Sn4SSe7 (Pm)

The starting structure is that of SnSe2 (P-3m1), with 1/8 of the Se replaced by S in one ordered arrangement.

How was it computed?
The geometry is from PBE+D3(BJ) (our DFT code, 420 eV cutoff) under symmetry constraints. Single-point runs followed with the hybrid HSE06 (VASP). Values from the machine-learned potential PET-OMAD-S+D3(BJ) follow a separate relaxation.

Computing times, on virtual CPUs of a shared Intel Xeon (Granite Rapids) server
Method | k-points | One run
PBE+D3(BJ) (our DFT code) | 3×6×3 | 1.8 min on 2 CPUs
r2SCAN+D3(BJ)-ATM (our DFT code) | 3×6×3 | 62 s on 2 CPUs
HSE06 (VASP) | 2×4×2 | not given
PET-OMAD-S+D3(BJ) | n/a | under 1 s on 1 CPU
One run is the wall time to compute the 12-atom cell from scratch, at fixed geometry with those k-points, plus any analysis of its bands, orbitals and charges, which differs between methods.

The HSE06 k-mesh misses a band edge, which was reached by a step of 0.24 eV along the PBE+D3(BJ) bands. The formation energy's elemental references include the S8 molecule. A review of the runs doubts the band gap from r2SCAN+D3(BJ)-ATM (our DFT code), as the k-points may have missed a band edge, or a crossing of bands.

Where are the atoms?
data_Sn4SSe7
_symmetry_space_group_name_H-M 'Pm'
_symmetry_Int_Tables_number 6
_cell_length_a 8.914
_cell_length_b 3.823
_cell_length_c 8.926
_cell_angle_alpha 90
_cell_angle_beta 95.58
_cell_angle_gamma 90
loop_
_atom_site_label
_atom_site_fract_x
_atom_site_fract_y
_atom_site_fract_z
S1 0.2126 0.5 0.5457
Se1 0.0477 0 0.217
Se2 0.9519 0 0.7808
Se3 0.7981 0.5 0.4641
Se4 0.6989 0.5 0.0308
Se5 0.55 0 0.7156
Se6 0.4449 0 0.2846
Se7 0.3 0.5 0.9653
Sn1 0.0009 0.5 0.0001
Sn2 0.7471 0 0.2484
Sn3 0.4971 0.5 0.5002
Sn4 0.2506 0 0.7473

What does the calculation predict?
Method | Band gap (eV) | Formation energy (eV/atom) | Volume per atom (Å³) | Bulk modulus (GPa)
PBE+D3(BJ) | 0.44 | −0.388 | 25.23 | n/a
HSE06 | 1.09 | n/a | n/a | n/a
PET-OMAD-S+D3(BJ) | n/a | −0.395 | 23.11 | 46

In PBE+D3(BJ) the gap is indirect; the valence edge is mainly Se p; the conduction edge is mainly Se p and Sn s.

What is known of its stability?
At 0 K, PET-OMAD-S+D3(BJ) finds no imaginary vibration in a supercell of 24 atoms.